Crystal record: Ba2Sr4Ni2SO7 (P-1)

This crystal was modelled from Ba3NiO4 (R-3c) by replacing 66.7% of the Ba by Sr in an ordered pattern, then replacing 12.5% of the O by S in an ordered pattern.

Method
The geometry is from PBEsol (420 eV cutoff) under symmetry constraints. Values from the hybrid HSE06 follow a separate relaxation.

Computing times, on virtual CPUs of a shared AMD EPYC server
Method | k-points | One run
PBEsol | 6×6×6 | 2.5 min on 6 CPUs
HSE06 | 6×6×6 | 3.1 min on 16 CPUs
PBEsol+DMFT (w2dynamics) | 6×6×6 | not given
One run is the wall time to compute the 16-atom cell from scratch, at fixed geometry with those k-points, plus any analysis of its bands, orbitals and charges, which differs between methods. DMFT's k-points and times are for primitive cells, which can have fewer atoms, and one run covers its bands and all the iterations of its loop.

The formation energy's elemental references include the S8 molecule. Bulk Ba2Sr4Ni2SO7 was computed with parallel spins. At its relaxed geometry under PBEsol, one antiparallel start ends within 15 meV per magnetic atom, so the true order is left open.

Structure
The crystal is triclinic (P-1). Its primitive cell in extended XYZ format, in Å:
16
Lattice="3.8734 2.5743 5.1652 -3.7864 2.3486 5.2031 -0.1493 -4.6743 5.1026" pbc="T T T"
S 0 0 0
O -0.031 0.124 7.735
O 1.926 2.35 8.962
O -1.988 -2.101 6.509
O 0.802 -1.598 3.747
O -0.864 1.846 11.724
O 0.688 1.585 3.98
O -0.75 -1.336 11.491
Ni -0.153 -0.023 3.817
Ni 0.091 0.271 11.653
Ba -0.776 2.356 8.99
Ba 0.714 -2.107 6.481
Sr -1.446 -1.611 9.057
Sr 1.384 1.86 6.414
Sr 2.201 -0.073 8.999
Sr -2.263 0.322 6.472

Properties
Property | Method and value
Band gap (eV) | PBEsol gives 0.40, HSE06 gives 3.32
Formation energy (eV/atom) | PBEsol gives −2.100, HSE06 gives −2.232
Spin moment per atom (μB) | PBEsol gives 0.25, HSE06 gives 0.25
Volume per atom (Å³) | PBEsol gives 17.60, HSE06 gives 18.36

In PBEsol the valence edge is mainly Ni d and O p; the conduction edge is mainly Ni d and O p. Dynamical mean-field theory (PBEsol+DMFT in w2dynamics; U = 8.9 eV and J = 0.93 eV on Ni d; a static U of 8 eV on O p and 3 eV on S p) describes the paramagnet at 600 K. Such results depend on U and J, and a gap is typically 0.6 eV off. The paramagnet is an insulator, whose states are 40% Ni d just below the gap and 66% just above. It has a gap of about 2.8 eV and unscreened d moments of up to 1.9 μB.

Stability
At 0 K, PBEsol finds no imaginary vibration at the zone centre. Its PBEsol energy of mixing from BaSr2NiO4 and BaSr2NiS4 in the C2/c structure is +51 meV/atom.